Relaxed structures: FeNiAs

In FeNiAs, one Ni atom in 9 was replaced by Co, Cu or Pt. All runs used one cell of 27 atoms, in which the atoms and the lattice relaxed.

Co substituting for Ni in FeNiAs (P-62m), 1 in 9, spin-polarized, not the ground state, relaxed in PBEsol:
27
Lattice="-2.9694 -5.146 3.503 5.9413 -0.0014 3.503 -2.97 5.1443 3.4998" pbc="T T T"
Ni -0.758 -1.315 1.753
Ni 1.518 -0.001 1.753
Co -0.757 1.311 1.752
Fe -1.775 -3.055 3.497
Fe 1.195 -2.07 3.502
Fe -2.418 -0.005 3.509
As -0.014 0.025 3.489
Fe 3.533 0.009 3.497
Fe 1.213 2.092 3.509
Fe -1.768 3.063 3.526
Ni 2.216 -3.837 5.242
As 0 -3.43 5.239
As 2.97 -1.715 5.239
Ni -0.756 -1.307 5.24
Ni 1.51 0.002 5.24
As -2.972 -1.74 5.259
Ni -4.429 -0.017 5.261
Ni -0.759 1.314 5.263
As -2.977 1.706 5.263
As 2.993 1.704 5.259
As 0.011 3.431 5.263
Ni 2.229 3.827 5.261
As 2.96 -5.128 7.018
Fe 1.205 -2.086 6.981
Fe -2.402 -0.022 7.003
As 0.005 -0.008 7.002
Fe 1.22 2.069 7.003

Co substituting for Ni in FeNiAs (P-62m), 1 in 9, spin-polarized, not the ground state, relaxed in r2SCAN (doubtful):
27
Lattice="-2.9832 -5.1711 3.7311 5.9699 -0.002 3.7311 -2.9854 5.1708 3.7286" pbc="T T T"
Ni -0.738 -1.287 1.864
Ni 1.484 -0.005 1.864
Co -0.747 1.295 1.875
Fe -1.742 -3.017 3.727
Fe 1.209 -2.095 3.725
Fe -2.497 -0.047 3.732
As -0.027 0.046 3.716
Fe 3.484 0 3.727
Fe 1.289 2.139 3.732
Fe -1.774 3.073 3.737
As 0.004 -3.449 5.579
As -2.988 -1.746 5.598
As 2.985 -1.728 5.579
Ni -0.741 -1.281 5.578
Ni -4.494 -0.007 5.616
Ni 1.48 0.001 5.578
Ni -0.744 1.288 5.618
As -2.987 1.714 5.607
As 3.006 1.714 5.598
As 0.009 3.444 5.607
Ni 2.254 3.888 5.616
As 2.96 -5.127 7.482
Fe 1.232 -2.133 7.457
Fe -2.471 -0.079 7.46
As 0.008 -0.014 7.459
Fe 1.304 2.1 7.46
Ni -0.742 1.285 9.296

Cu substituting for Ni in FeNiAs (P-62m), 1 in 9, spin-polarized, not the ground state, relaxed in PBEsol:
27
Lattice="-2.9777 -5.1686 3.4835 5.965 -0.0055 3.4835 -2.9876 5.1747 3.4841" pbc="T T T"
Ni -0.752 -1.317 1.739
Ni 1.517 -0.008 1.739
Cu -0.762 1.32 1.736
Fe -1.776 3.076 3.44
Fe -1.778 -3.088 3.499
Fe 1.219 -2.111 3.498
Fe -2.379 0.02 3.466
As 0.027 -0.047 3.509
Fe 3.563 -0.004 3.499
Fe 1.172 2.07 3.466
As 0.002 -3.457 5.241
As -2.966 -1.666 5.219
As 2.993 -1.731 5.241
Ni -4.436 0.032 5.204
Ni -0.759 1.315 5.207
As -2.972 1.738 5.217
As 2.926 1.736 5.219
As -0.02 3.443 5.217
Ni 2.19 3.858 5.204
Ni 2.223 -3.851 5.25
Ni -0.749 -1.333 5.251
Ni 1.529 -0.018 5.251
Fe 1.205 -2.087 6.997
Fe -2.411 0.032 6.969
As -0.011 0.02 6.971
Fe 1.177 2.104 6.969
As 0.022 -0.038 10.423

Cu substituting for Ni in FeNiAs (P-62m), 1 in 9, spin-polarized, not the ground state, relaxed in r2SCAN (doubtful):
27
Lattice="-3.0033 -5.1835 3.7834 5.9907 0.0092 3.7834 -2.993 5.1841 3.7931" pbc="T T T"
Cu -0.729 1.262 1.759
Ni -0.735 -1.269 1.942
Ni 1.467 0.002 1.942
Fe -2.398 0.209 3.745
Fe 1.018 2.181 3.745
Fe -1.657 2.87 3.705
Fe -1.582 -3.196 3.8
Fe 1.33 -2.304 3.817
Fe 3.559 -0.228 3.8
As 0.051 -0.088 3.838
As -2.902 5.026 3.753
As -2.97 -1.671 5.595
As 2.933 1.737 5.595
As -2.999 1.752 5.602
As -0.017 3.473 5.602
Ni -0.727 -1.283 5.736
Ni 1.474 -0.012 5.736
Ni -0.734 1.271 5.664
Ni 2.251 -3.899 5.816
As -0.019 -3.463 5.817
As 3.008 -1.715 5.817
Fe 1.201 -2.081 7.599
As -0.056 0.097 7.593
Fe -2.537 0.337 7.596
Fe 0.977 2.365 7.596
Ni -0.762 -1.274 9.394
Ni 1.484 0.023 9.394

Pt substituting for Ni in FeNiAs (P-62m), 1 in 9, spin-polarized, not the ground state, relaxed in PBEsol:
27
Lattice="-2.9489 -5.198 3.5122 5.9761 -0.0452 3.5122 -3.0293 5.2469 3.5158" pbc="T T T"
Pt -0.81 1.403 1.739
Ni -0.726 -1.348 1.756
Ni 1.53 -0.046 1.756
Fe -1.664 -3.129 3.494
Fe 1.246 -2.159 3.532
Fe -2.388 -0.059 3.517
Fe 3.542 -0.123 3.494
Fe 1.245 2.038 3.517
Fe -1.826 3.163 3.525
As 0.049 -0.085 3.551
Ni -0.767 1.328 5.231
As -2.981 1.776 5.242
As -0.048 3.469 5.242
Ni 2.248 -3.894 5.309
As 0.023 -3.495 5.297
As 3.016 -1.767 5.297
As -2.947 -1.566 5.299
Ni -0.729 -1.353 5.307
Ni 1.536 -0.045 5.307
As 2.829 1.769 5.299
Fe 1.185 -2.052 7
Fe -2.426 0.076 7.039
As -0.036 0.063 7.023
Fe 1.148 2.139 7.039
Ni -0.789 -1.29 8.738
Ni 1.512 0.038 8.738
As 0.028 -0.048 10.493

Pt substituting for Ni in FeNiAs (P-62m), 1 in 9, spin-polarized, not the ground state, relaxed in r2SCAN (doubtful):
27
Lattice="-2.98 -5.1986 3.7618 5.9921 -0.0185 3.7618 -3.0461 5.276 3.8206" pbc="T T T"
Pt -0.784 1.358 1.827
Ni -0.712 -1.311 1.907
Ni 1.491 -0.039 1.907
Fe -1.445 -3.21 3.766
Fe 1.307 -2.264 3.77
Fe 3.502 -0.354 3.766
As 0.057 -0.099 3.825
Fe -2.464 0 3.791
Fe 1.233 2.134 3.791
Fe -1.794 3.107 3.756
Ni -0.759 1.315 5.598
As -3.012 1.805 5.568
As -0.057 3.511 5.568
Ni 2.264 -3.921 5.709
As -2.976 -1.551 5.694
Ni -0.727 -1.28 5.724
Ni 1.472 -0.01 5.724
As 2.831 1.802 5.694
As 0.017 -3.479 5.783
As 3.004 -1.754 5.783
Fe 1.151 -1.993 7.597
As -0.088 0.153 7.557
Fe -2.579 0.333 7.577
Fe 1.001 2.4 7.577
Ni -0.793 -1.204 9.388
Ni 1.439 0.085 9.388
As 0.008 -0.014 11.289
